Relaxed structures: RbBiF6

One point defect at a time was put into strained RbBiF6: F vacancy; F interstitial. The perfect cell has 24 atoms. Its lattice was held, and the atoms relaxed.

RbBiF6 (R-3), under +2% of biaxial strain in the (0001) plane, relaxed in PBE (Quantum ESPRESSO):
{"group": "R-3", "cell": {"a": 8.174, "c": 8.121}, "sites": [["Bi", "3a", 0, 0, 0], ["F", "18f", 0.0777, 0.8506, 0.1499], ["Rb", "3b", 0, 0, 0.5]]}

A neutral F vacancy in RbBiF6 (R-3), under +2% of biaxial strain in the (0001) plane, 24-atom cell, spin-polarized, relaxed in PBE (Quantum ESPRESSO):
23
Lattice="0 0 -8.1209 -4.087 7.079 0 8.1741 0 0" pbc="T T T"
Bi 4.096 6.891 -8.039
Rb 0.023 4.419 -6.958
F 2.483 6.305 -6.957
F 5.649 2.601 -6.879
F 2.78 3.128 -6.941
F -2.918 5.652 -6.919
F 0.32 1.29 -6.657
F 3.723 0.237 -6.379
Bi 4.047 2.095 -5.582
F -0.315 3.502 -4.174
F 2.55 2.177 -4.059
F 5.414 1.713 -3.977
F 1.548 5.618 -3.91
Rb -0.004 0.585 -3.828
F -1.327 6.124 -3.763
Bi 0.004 4.953 -2.767
F 1.215 3.714 -1.695
F -1.516 4.225 -1.617
Rb 4.094 2.386 -1.412
F 0.337 6.407 -1.383
F 3.803 5.444 -1.33
F 7.049 1.05 -1.08
F 1.597 0.471 -1.013

A neutral F interstitial in RbBiF6 (R-3), under +2% of biaxial strain in the (0001) plane, 24-atom cell, spin-polarized, relaxed in PBE (Quantum ESPRESSO):
25
Lattice="0 0 -8.1209 -4.087 7.079 0 8.1741 0 0" pbc="T T T"
Bi 4.043 7.046 -8.057
F 2.487 6.389 -6.915
F 0.068 1.562 -6.787
Rb -0.025 4.568 -6.801
F -2.876 6.05 -6.804
F 3.78 0.697 -6.677
F 2.698 3.31 -6.724
F 5.496 2.921 -6.647
Bi 3.954 2.317 -5.46
F 2.392 1.745 -4.282
F 4.169 3.94 -4.263
F -0.649 6.06 -4.331
F 5.228 1.343 -4.192
Rb 7.923 0.096 -4.052
F -0.434 3.242 -3.927
F 1.637 5.199 -3.725
F -2.086 5.542 -3.067
Bi -0.035 4.754 -2.634
F 1.298 3.731 -1.468
F 0.171 6.401 -1.477
Rb 4.032 2.421 -1.37
F -1.333 3.959 -1.252
F 6.86 0.929 -1.209
F 3.921 5.432 -1.174
F 1.493 0.69 -1.048
